Relaxed structures: Zn2SSe

In Zn2SSe, a fraction x of the S atoms was replaced by Te. Every composition used one cell of 12 atoms with 3 of these sites, and the atoms and the lattice relaxed.

Zn2SSe (C2), relaxed in PBEsol (VASP):
{"group": "C2", "cell": {"a": 5.498, "b": 5.497, "c": 5.499, "beta": 90.01}, "sites": [["S", "2a", 0, 0.4998, 0], ["Se", "2b", 0, 0.0002, 0.5], ["Zn", "4c", 0.2497, 0.75, 0.7634]]}

Zn2SSe (C2), relaxed in PBE+D3 (CP2K):
{"group": "C2", "cell": {"a": 5.533, "b": 5.541, "c": 5.528, "beta": 90.04}, "sites": [["S", "2a", 0, 0.5002, 0], ["Se", "2b", 0, 0.9999, 0.5], ["Zn", "4c", 0.2497, 0.25, 0.2362]]}

Zn6TeS2Se3 (C2), relaxed in PBE+D3 (CP2K):
{"group": "C2", "cell": {"a": 12.647, "b": 5.648, "c": 8.003, "beta": 108.44}, "sites": [["S", "4c", 0.1706, 0.3321, 0.8427], ["Se", "2a", 0, 0.8345, 0], ["Se", "4c", 0.1664, 0.333, 0.3267], ["Te", "2b", 0, 0.8362, 0.5], ["Zn", "4c", 0.0071, 0.5619, 0.7651], ["Zn", "4c", 0.1718, 0.0781, 0.0783], ["Zn", "4c", 0.1761, 0.1095, 0.5968]]}

Zn6Te2SSe3 (C2), relaxed in PBE+D3 (CP2K):
{"group": "C2", "cell": {"a": 12.901, "b": 5.79, "c": 8.186, "beta": 108.37}, "sites": [["S", "2a", 0, 0.4964, 0], ["Se", "2b", 0, 0.4993, 0.5], ["Se", "4c", 0.1671, 0.0015, 0.8431], ["Te", "4c", 0.1636, 0.9995, 0.3269], ["Zn", "4c", 0.0074, 0.2701, 0.7627], ["Zn", "4c", 0.1589, 0.7242, 0.0712], ["Zn", "4c", 0.16, 0.7569, 0.5946]]}

Zn2TeSe (C2), relaxed in PBEsol (VASP):
{"group": "C2", "cell": {"a": 5.864, "b": 5.864, "c": 5.843, "beta": 90.0}, "sites": [["Se", "2b", 0, 0.9999, 0.5], ["Te", "2a", 0, 0.5001, 0], ["Zn", "4c", 0.2498, 0.25, 0.2682]]}

Zn2TeSe (C2), relaxed in PBE+D3 (CP2K):
{"group": "C2", "cell": {"a": 5.92, "b": 5.915, "c": 5.897, "beta": 90.01}, "sites": [["Se", "2b", 0, 0.0003, 0.5], ["Te", "2a", 0, 0.4996, 0], ["Zn", "4c", 0.2494, 0.75, 0.7326]]}
